Relaxed structures: InSe

The crystal structure of InSe was changed from C2/m to P-6m2 or rocksalt. The composition was held, and the atoms and the lattice relaxed within each structure's symmetry.

InSe (Fm-3m), relaxed in PBE+D3(BJ) (GPAW):
{"group": "Fm-3m", "cell": {"a": 5.826}, "sites": [["In", "4a", 0, 0, 0], ["Se", "4b", 0, 0, 0.5]]}
